Relaxed structures: HfSnS2Se2

In HfSnS2Se2, every Hf atom was replaced by Ti or Zr. Each began in the structure of HfSnS2Se2, and the atoms and the lattice relaxed within its symmetry.

TiSnS2Se2 (P3m1), relaxed in PBE+D3(BJ) (VASP):
{"group": "P3m1", "cell": {"a": 3.607, "c": 11.811}, "sites": [["S", "1b", "1/3", "2/3", 0.008], ["S", "1b", "1/3", "2/3", 0.4896], ["Se", "1a", 0, 0, 0.2507], ["Se", "1c", "2/3", "1/3", 0.7395], ["Sn", "1a", 0, 0, 0.8802], ["Ti", "1c", "2/3", "1/3", 0.382]]}

ZrSnS2Se2 (P3m1), relaxed in PBE+D3(BJ) (VASP) (doubtful):
{"group": "P3m1", "cell": {"a": 3.72, "c": 11.946}, "sites": [["S", "1b", "1/3", "2/3", 0.0041], ["S", "1b", "1/3", "2/3", 0.4966], ["Se", "1a", 0, 0, 0.2434], ["Se", "1c", "2/3", "1/3", 0.745], ["Sn", "1a", 0, 0, 0.8809], ["Zr", "1c", "2/3", "1/3", 0.38]]}

TiSnS2Se2 (P3m1), held on the lattice of HfSnS2Se2, relaxed in PBE+D3(BJ) (VASP):
{"group": "P3m1", "cell": {"a": 3.702, "c": 12.004}, "sites": [["S", "1b", "1/3", "2/3", 0.0036], ["S", "1b", "1/3", "2/3", 0.4843], ["Se", "1a", 0, 0, 0.2554], ["Se", "1c", "2/3", "1/3", 0.7439], ["Sn", "1a", 0, 0, 0.8802], ["Ti", "1c", "2/3", "1/3", 0.3826]]}
